Relaxed structures: Ba2MgAsSb

The outermost plane of Ba on both faces of a (100) film of Ba2MgAsSb was replaced by Ca or Sr. The film has 40 atoms in its cell. They relaxed, at the in-plane lattice that an earlier step gave it.

A (100) film of Ba2MgAsSb, about 10 Å thick (on the ordered crystal's own axes), relaxed in PBEsol:
40
Lattice="7.9205 0 0 0 18.1109 0 0 0 20.1151" pbc="T T F"
Sb 6.182 6.204 6.073
Ba 3.856 8.637 6.118
Ba 7.816 9.473 6.118
Sb 2.222 11.907 6.073
Ba 1.434 5.309 6.838
Ba 5.394 12.802 6.838
Mg 3.006 1.142 6.879
Mg 6.966 16.969 6.879
As 5.572 0.996 7.11
As 1.612 17.115 7.11
As 1.6 8.085 8.354
As 5.56 10.026 8.354
Ba 5.495 3.791 8.468
Mg 6.753 7.393 8.547
Mg 2.793 10.718 8.547
Ba 1.535 14.32 8.468
Sb 2.279 3.053 9.068
Sb 6.239 15.058 9.068
Ba 7.876 0.739 9.368
Ba 3.916 17.372 9.368
Ba 3.916 8.316 10.747
Ba 7.876 9.795 10.747
Sb 6.239 6.003 11.047
Sb 2.279 12.108 11.047
Mg 2.793 1.662 11.568
Ba 1.535 5.265 11.648
Ba 5.495 12.846 11.648
Mg 6.753 16.448 11.568
As 5.56 0.971 11.761
As 1.6 17.14 11.761
As 1.612 8.06 13.005
As 5.572 10.051 13.005
Mg 6.966 7.914 13.237
Mg 3.006 10.197 13.237
Ba 5.394 3.746 13.277
Ba 1.434 14.365 13.277
Ba 7.816 0.418 13.997
Sb 2.222 2.851 14.042
Sb 6.182 15.26 14.042
Ba 3.856 17.693 13.997

A (100) film of Ba2MgAsSb, about 10 Å thick (on the ordered crystal's own axes), relaxed in r2SCAN:
40
Lattice="7.9205 0 0 0 18.1109 0 0 0 20.1151" pbc="T T F"
Sb 6.17 6.17 6.016
Ba 3.851 8.638 6.035
Ba 7.811 9.473 6.035
Sb 2.21 11.941 6.016
Mg 3.013 1.113 6.787
Ba 1.472 5.258 6.754
Ba 5.433 12.853 6.754
Mg 6.973 16.998 6.787
As 5.562 0.99 7.001
As 1.602 17.121 7.001
As 1.588 8.076 8.309
As 5.548 10.035 8.309
Ba 5.521 3.761 8.47
Mg 6.748 7.388 8.492
Mg 2.788 10.723 8.492
Ba 1.56 14.35 8.47
Sb 2.273 3.012 9.064
Sb 6.233 15.099 9.064
Ba 7.857 0.691 9.353
Ba 3.896 17.42 9.353
Ba 3.896 8.365 10.763
Ba 7.857 9.746 10.763
Sb 6.233 6.044 11.052
Sb 2.273 12.067 11.052
Mg 2.788 1.668 11.623
Ba 1.56 5.295 11.645
Ba 5.521 12.816 11.645
Mg 6.748 16.443 11.623
As 5.548 0.979 11.806
As 1.588 17.132 11.806
As 1.602 8.065 13.114
As 5.562 10.046 13.114
Mg 6.973 7.943 13.328
Mg 3.013 10.168 13.328
Ba 5.433 3.798 13.361
Ba 1.472 14.313 13.361
Ba 7.811 0.417 14.08
Sb 2.21 2.886 14.099
Sb 6.17 15.225 14.099
Ba 3.851 17.694 14.08

A (100) film of Ba2MgAsSb, about 10 Å thick (on the ordered crystal's own axes), with Ca for the outermost Ba, relaxed in PBEsol:
40
Lattice="7.9205 0 0 0 18.1109 0 0 0 20.9703" pbc="T T F"
Sb 6.106 6.535 6.738
Sb 2.146 11.576 6.738
Mg 2.983 1.155 7.081
Mg 6.944 16.956 7.081
Ba 1.403 5.554 7.155
Ba 5.363 12.556 7.155
As 5.567 1.043 7.315
Ca 3.927 8.687 7.284
Ca 7.887 9.424 7.284
As 1.606 17.068 7.315
Ba 5.501 3.766 8.941
Ba 1.541 14.345 8.941
As 1.647 8.021 9.141
As 5.607 10.09 9.141
Sb 2.216 3.153 9.229
Sb 6.176 14.958 9.229
Mg 6.785 7.338 9.329
Mg 2.824 10.773 9.329
Ba 7.919 0.755 9.493
Ba 3.959 17.356 9.493
Ba 3.959 8.3 11.478
Ba 7.919 9.811 11.478
Mg 2.824 1.718 11.641
Mg 6.785 16.393 11.641
Sb 6.176 5.902 11.742
Sb 2.216 12.209 11.742
As 5.607 1.034 11.83
As 1.647 17.077 11.83
Ba 1.541 5.29 12.029
Ba 5.501 12.821 12.029
Ca 7.887 0.368 13.686
As 1.606 8.013 13.655
As 5.567 10.098 13.655
Ca 3.927 17.743 13.686
Ba 5.363 3.501 13.815
Ba 1.403 14.61 13.815
Mg 6.944 7.901 13.89
Mg 2.983 10.21 13.89
Sb 2.146 2.521 14.232
Sb 6.106 15.59 14.232

A (100) film of Ba2MgAsSb, about 10 Å thick (on the ordered crystal's own axes), with Ca for the outermost Ba, relaxed in r2SCAN:
40
Lattice="7.9205 0 0 0 18.1109 0 0 0 20.9703" pbc="T T F"
Sb 6.096 6.522 6.679
Sb 2.136 11.589 6.679
Mg 2.992 1.12 6.959
Mg 6.952 16.991 6.959
Ba 1.441 5.505 7.075
Ba 5.401 12.606 7.075
As 5.56 1.043 7.188
Ca 3.924 8.69 7.238
Ca 7.884 9.421 7.238
As 1.6 17.068 7.188
Ba 5.522 3.743 8.925
Ba 1.562 14.368 8.925
As 1.638 8.009 9.109
As 5.598 10.102 9.109
Sb 2.213 3.104 9.226
Sb 6.173 15.007 9.226
Mg 6.768 7.336 9.28
Mg 2.808 10.775 9.28
Ba 7.899 0.698 9.46
Ba 3.939 17.413 9.46
Ba 3.939 8.358 11.511
Ba 7.899 9.753 11.511
Mg 2.808 1.719 11.69
Sb 6.173 5.951 11.744
Sb 2.213 12.16 11.744
Mg 6.768 16.392 11.69
As 5.598 1.047 11.861
As 1.638 17.064 11.861
Ba 1.562 5.313 12.045
Ba 5.522 12.798 12.045
Ca 7.884 0.365 13.732
Ca 3.924 17.746 13.732
As 1.6 8.013 13.783
As 5.56 10.098 13.783
Ba 5.401 3.55 13.895
Ba 1.441 14.56 13.895
Mg 6.952 7.936 14.011
Mg 2.992 10.175 14.011
Sb 2.136 2.533 14.292
Sb 6.096 15.577 14.292

A (100) film of Ba2MgAsSb, about 10 Å thick (on the ordered crystal's own axes), with Sr for the outermost Ba, relaxed in PBEsol:
40
Lattice="7.9205 0 0 0 18.1109 0 0 0 20.9703" pbc="T T F"
Sb 6.141 6.363 6.606
Sb 2.181 11.748 6.606
Sr 3.895 8.673 6.917
Sr 7.855 9.438 6.917
Mg 2.996 1.144 7.187
Ba 1.415 5.409 7.203
Ba 5.375 12.702 7.203
Mg 6.956 16.967 7.187
As 5.572 1.025 7.42
As 1.612 17.086 7.42
Ba 5.497 3.775 8.927
Ba 1.537 14.336 8.927
As 1.627 8.035 8.972
As 5.588 10.076 8.972
Mg 6.766 7.366 9.152
Mg 2.806 10.745 9.152
Sb 2.244 3.096 9.363
Sb 6.205 15.015 9.363
Ba 7.9 0.738 9.643
Ba 3.939 17.373 9.643
Ba 3.939 8.317 11.327
Ba 7.9 9.794 11.327
Sb 6.205 5.96 11.607
Sb 2.244 12.151 11.607
Mg 2.806 1.689 11.819
Mg 6.766 16.422 11.819
As 5.588 1.021 11.998
Ba 1.537 5.28 12.043
Ba 5.497 12.83 12.043
As 1.627 17.09 11.998
As 1.612 8.031 13.55
As 5.572 10.08 13.55
Ba 5.375 3.646 13.767
Mg 6.956 7.911 13.783
Mg 2.996 10.2 13.783
Ba 1.415 14.465 13.767
Sr 7.855 0.383 14.053
Sr 3.895 17.728 14.053
Sb 2.181 2.693 14.364
Sb 6.141 15.418 14.364

A (100) film of Ba2MgAsSb, about 10 Å thick (on the ordered crystal's own axes), with Sr for the outermost Ba, relaxed in r2SCAN:
40
Lattice="7.9205 0 0 0 18.1109 0 0 0 20.9703" pbc="T T F"
Sb 6.131 6.343 6.548
Sb 2.171 11.768 6.548
Sr 3.889 8.675 6.861
Sr 7.849 9.436 6.861
Mg 3.004 1.111 7.079
Ba 1.452 5.357 7.119
Ba 5.413 12.754 7.119
Mg 6.965 17 7.079
As 5.564 1.022 7.301
As 1.604 17.089 7.301
Ba 5.52 3.748 8.922
As 1.616 8.021 8.936
As 5.576 10.09 8.936
Ba 1.56 14.363 8.922
Mg 6.758 7.359 9.103
Mg 2.798 10.752 9.103
Sb 2.239 3.051 9.358
Sb 6.2 15.06 9.358
Ba 7.88 0.685 9.618
Ba 3.92 17.426 9.618
Ba 3.92 8.37 11.352
Ba 7.88 9.741 11.352
Sb 6.2 6.005 11.612
Sb 2.239 12.106 11.612
Mg 2.798 1.697 11.867
Mg 6.758 16.414 11.867
As 5.576 1.035 12.035
Ba 1.56 5.307 12.048
Ba 5.52 12.804 12.048
As 1.616 17.076 12.035
As 1.604 8.033 13.669
As 5.564 10.078 13.669
Ba 5.413 3.699 13.851
Mg 6.965 7.944 13.891
Mg 3.004 10.167 13.891
Ba 1.452 14.412 13.851
Sr 7.849 0.38 14.109
Sr 3.889 17.73 14.109
Sb 2.171 2.713 14.422
Sb 6.131 15.398 14.422
